Relaxed structures: Sr2CuWO6

In Sr2CuWO6, every Cu atom was replaced by Mn or Ni. Each began in the structure of Sr2CuWO6, and the atoms and the lattice relaxed within its symmetry.

Sr2CuWO6 (Fm-3m), spin-polarized, unstable to distortion according to a learned potential, relaxed in r2SCAN (VASP):
{"group": "Fm-3m", "cell": {"a": 7.928}, "sites": [["Cu", "4a", 0, 0, 0], ["O", "24e", 0, 0, 0.258], ["Sr", "8c", 0.25, 0.25, 0.25], ["W", "4b", 0, 0, 0.5]]}

Sr2CuWO6 (Fm-3m), spin-polarized, unstable to distortion according to a learned potential, relaxed in LDA (VASP):
{"group": "Fm-3m", "cell": {"a": 7.815}, "sites": [["Cu", "4a", 0, 0, 0], ["O", "24e", 0, 0, 0.2558], ["Sr", "8c", 0.25, 0.25, 0.25], ["W", "4b", 0, 0, 0.5]]}

Sr2MnWO6 (Fm-3m), spin-polarized, unstable to distortion according to a learned potential, relaxed in r2SCAN (VASP):
{"group": "Fm-3m", "cell": {"a": 8.05}, "sites": [["Mn", "4a", 0, 0, 0], ["O", "24e", 0, 0, 0.2614], ["Sr", "8c", 0.25, 0.25, 0.25], ["W", "4b", 0, 0, 0.5]]}

Sr2MnWO6 (Fm-3m), spin-polarized, unstable to distortion according to a learned potential, relaxed in PBEsol (GPAW) (doubtful):
{"group": "Fm-3m", "cell": {"a": 7.89}, "sites": [["Mn", "4a", 0, 0, 0], ["O", "24e", 0, 0, 0.2551], ["Sr", "8c", 0.25, 0.25, 0.25], ["W", "4b", 0, 0, 0.5]]}

Sr2MnWO6 (Fm-3m), spin-polarized, unstable to distortion according to a learned potential, relaxed in LDA (VASP) (doubtful):
{"group": "Fm-3m", "cell": {"a": 7.671}, "sites": [["Mn", "4a", 0, 0, 0], ["O", "24e", 0, 0, 0.2477], ["Sr", "8c", 0.25, 0.25, 0.25], ["W", "4b", 0, 0, 0.5]]}

Sr2MnWO6 (Fm-3m), held on the lattice of Sr2CuWO6, spin-polarized, relaxed in r2SCAN (VASP):
{"group": "Fm-3m", "cell": {"a": 7.929}, "sites": [["Mn", "4a", 0, 0, 0], ["O", "24e", 0, 0, 0.2594], ["Sr", "8c", 0.25, 0.25, 0.25], ["W", "4b", 0, 0, 0.5]]}

Sr2MnWO6 (Fm-3m), held on the lattice of Sr2CuWO6, spin-polarized, relaxed in PBEsol (GPAW) (doubtful):
{"group": "Fm-3m", "cell": {"a": 7.895}, "sites": [["Mn", "4a", 0, 0, 0], ["O", "24e", 0, 0, 0.2553], ["Sr", "8c", 0.25, 0.25, 0.25], ["W", "4b", 0, 0, 0.5]]}
